Relaxed structures: CsSnI3

Biaxial strain was applied to CsSnI3 in the (111) plane. Positive strain is tensile. The atoms and the rest of the lattice relaxed, so that the only stress is the imposed one.

CsSnI3 (Pm-3m), -0.8% biaxial strain in the (111) plane, relaxed in PBEsol (GPAW):
{"group": "R-3m", "cell": {"a": 8.639, "c": 10.778}, "sites": [["Cs", "3b", 0, 0, 0.5], ["I", "9d", 0, 0.5, 0.5], ["Sn", "3a", 0, 0, 0]]}

CsSnI3 (Pm-3m), -1.6% biaxial strain in the (111) plane, relaxed in PBEsol (GPAW):
{"group": "R-3m", "cell": {"a": 8.57, "c": 10.889}, "sites": [["Cs", "3b", 0, 0, 0.5], ["I", "9d", 0, 0.5, 0.5], ["Sn", "3a", 0, 0, 0]]}

CsSnI3 (Pm-3m), -2.4% biaxial strain in the (111) plane, relaxed in PBEsol (GPAW):
{"group": "R-3m", "cell": {"a": 8.5, "c": 10.986}, "sites": [["Cs", "3b", 0, 0, 0.5], ["I", "9d", 0, 0.5, 0.5], ["Sn", "3a", 0, 0, 0]]}

CsSnI3 (Pm-3m), -2.4% biaxial strain in the (111) plane, other dimensions held, relaxed in PBEsol (GPAW):
{"group": "R-3m", "cell": {"a": 8.5, "c": 10.666}, "sites": [["Cs", "3b", 0, 0, 0.5], ["I", "9d", 0, 0.5, 0.5], ["Sn", "3a", 0, 0, 0]]}
